PdSBr (C2/m)

The starting structure is a calculated one from the Open Quantum Materials Database.

VASP relaxed the cell in r2SCAN+rVV10, with PBE PAW potentials (S, Br, Pd), a 450 eV cutoff, Gaussian smearing of 0.02 eV. That geometry also served for G0W0@PBE (VASP) and LAK (VASP). A copy was also relaxed with rev-vdW-DF2 (VASP).

Computing times, on virtual CPUs of a shared Intel Xeon server
Method | k-points | One run
r2SCAN+rVV10 (VASP) | 8×8×8 | 3.9 min on 2 CPUs
rev-vdW-DF2 (VASP) | 8×8×8 | 2.8 min on 1 CPU
LAK (VASP) | 8×8×8 | 8.7 min on 1 CPU
TASK (VASP) | 8×8×8 | 6 min on 1 CPU
HSE12 (VASP) | 4×4×4 | 5.2 min on 16 CPUs
HSE06 (VASP) | 4×4×4 | 4.4 min on 16 CPUs
G0W0@PBE (VASP) | 4×4×4 | 18 min on 16 CPUs
evGW@r2SCAN (VASP) | 3×3×3 | 12 min on 16 CPUs
One run is the wall time to compute the 6-atom cell from scratch, at fixed geometry with those k-points, plus any analysis of its bands, orbitals and charges, which differs between methods.

A machine-learned potential finds that this structure, once disturbed, distorts and gains at least 9 meV per atom. The G0W0@PBE k-mesh misses a band edge, which was reached by a step of 0.16 eV along the r2SCAN+rVV10 bands. The formation energy's elemental references include the Br2 molecule and the S8 molecule.

Monoclinic, C2/m (No. 12), with a = 12.914 Å, b = 3.437 Å, c = 7.118 Å, β = 119.8°
S 4i (0.5557, 0, 0.168)
Br 4i (0.1580, 0, 0.706)
Pd 4i (0.1844, 0, 0.215)

Pd has 2 Br at 2.50 and 2 S at 2.30 Å.

Band gap (eV): r2SCAN+rVV10 gives 0.72, G0W0@PBE gives 1.40, rev-vdW-DF2 gives 0.55, LAK gives 0.87
Formation energy (eV/atom): r2SCAN+rVV10 gives −0.515, rev-vdW-DF2 gives −0.456
Volume per atom (Å³): r2SCAN+rVV10 gives 22.84, rev-vdW-DF2 gives 22.91
Harmonic-mean hole mass (m_e): LAK gives 1.72
Highest TO phonon at Γ (cm⁻¹): rev-vdW-DF2 gives 413

In r2SCAN+rVV10 the gap is indirect; the valence edge is mainly Pd d and S p; the conduction edge is mainly Pd d and S p. evGW@r2SCAN tends to overestimate gaps. The self-consistent evGW@r2SCAN in the program VASP gives a band gap of 2.00 eV.

At 0 K, rev-vdW-DF2 finds almost no stiffness against one strain.